Crystal record: MnCr2Co6Ge3 (C2/m)

This crystal was built from MnCo2Ge (P4/mmm) by replacing 66.7% of the Mn by Cr in an ordered pattern.

Method
The geometry is from PBEsol (GPAW, 650 eV cutoff) under symmetry constraints. Single-point runs followed with r2SCAN (GPAW). Values from the machine-learned potential PET-OMat-S follow a separate relaxation.

Computing times, on virtual CPUs of a shared Intel Xeon server
Method | k-points | One run
PBEsol (GPAW) | 8×8×6 | 8.6 min on 8 CPUs
r2SCAN (GPAW) | 8×8×6 | 21 min on 8 CPUs
PET-OMat-S | n/a | under 1 s on 1 CPU
PBEsol+DMFT (w2dynamics) | 8×8×6 | not given
One run is the wall time to compute the 12-atom cell from scratch, at fixed geometry with those k-points, plus any analysis of its bands, orbitals and charges, which differs between methods. DMFT's k-points and times are for primitive cells, which can have fewer atoms, and one run covers its bands and all the iterations of its loop.

The formation energy's elemental references include antiferromagnetic fcc Mn. The spins were started parallel, and another order may lie lower.

Structure
The crystal is monoclinic (C2/m). Its primitive cell in extended XYZ format, in Å:
12
Lattice="3.937 -0.0003 2.9564 -0.0003 3.937 2.9564 -3.9377 -3.9377 2.9579" pbc="T T T"
Cr -0.003 -0.003 8.843
Cr 0.001 0.001 5.942
Mn 0 0 2.957
Co 0.001 1.953 1.477
Co -0.001 1.968 4.435
Co -0.002 -1.954 4.437
Co 1.953 0.001 1.477
Co 1.968 -0.001 4.435
Co -1.954 -0.002 4.437
Ge -1.973 -1.973 2.955
Ge -1.966 -1.966 5.916
Ge 1.968 1.968 5.913

Properties
Property | Method and value
Formation energy (eV/atom) | PET-OMat-S gives −0.101
Spin moment per atom (μB) | PBEsol gives 1.08, r2SCAN gives 1.08
Volume per atom (Å³) | PBEsol gives 11.46, PET-OMat-S gives 11.88
Bulk modulus (GPa) | PET-OMat-S gives 191

It has no band gap in PBEsol, and the states at the Fermi level are mainly Cr d and Co d. Dynamical mean-field theory (PBEsol+DMFT in w2dynamics; U = 7.3 eV and J = 0.88 eV on Co d; U = 4.5 eV and J = 0.7 eV on Cr d; U = 6 eV and J = 0.76 eV on Mn d) describes the paramagnet at 600 K. Such results depend on U and J. The paramagnet is a bad metal, in which d electrons of Cr and Mn scatter too strongly to form quasiparticles, so it has no mass enhancement. It has unscreened d moments of up to 3.4 μB.

Stability
At 0 K, PET-OMat-S finds no imaginary vibration in a supercell of 48 atoms. Its PBEsol energy of mixing from MnCo2Ge and CrCo2Ge in the P4/mmm structure is +3 meV/atom.